Sc2ZrAs3 (I4/mmm)

This crystal was modelled from Sc2TiAs3 (I4/mmm) by replacing Ti by Zr.

How was it computed?
r2SCAN: meta-GGA DFT (VASP), gave the structure
PBEsol: plane-wave DFT (VASP), relaxed for itself
PET-OMat-S: machine-learned potential, relaxed for itself

Computing times, on virtual CPUs of a shared Intel Xeon server
Method | k-points | One run
r2SCAN (VASP) | 10×10×10 | not given
r2SCAN (GPAW) | 10×10×10 | 28 min on 8 CPUs
PBEsol (VASP) | 10×10×10 | not given
LAK (VASP) | 10×10×10 | not given
SCAN+rVV10 (VASP) | 10×10×10 | not given
HSE06 (VASP) | 8×8×8 | not given
PET-OMat-S | n/a | under 1 s on 1 CPU
One run is the wall time to compute the 6-atom cell from scratch, at fixed geometry with those k-points, plus any analysis of its bands, orbitals and charges, which differs between methods. HSE06 (VASP) takes its exact exchange from every second k-point along each axis.

The density of states is a broadened average over interpolated bands, and can be 20% or more from the value at the Fermi level itself.

Where are the atoms?
The crystal is tetragonal (I4/mmm). Its primitive cell in fractional coordinates:
a, b, c = 3.868, 3.868, 8.64 Å; α, β, γ = 102.93°, 77.07°, 90°
Sc 0.3327 0.6673 0.3346
Sc 0.6673 0.3327 0.6654
Zr 0 0 0
As 0.5 0.5 0
As 0.1665 0.8335 0.6669
As 0.8335 0.1665 0.3331

What does the calculation predict?
Method | Formation energy (eV/atom) | Volume per atom (Å³) | Bulk modulus (GPa) | Density of states at E_F (states/eV per atom)
r2SCAN | −1.522 | 20.43 | n/a | 0.28
PBEsol | −1.346 | 19.77 | n/a | 0.29
PET-OMat-S | −1.294 | 20.54 | 96 | n/a

It has no band gap in r2SCAN, and the states at the Fermi level are mainly Zr d and Sc d. It has none in HSE06 either.

What is known of its stability?
At 0 K, PET-OMat-S finds no imaginary vibration in a supercell of 24 atoms.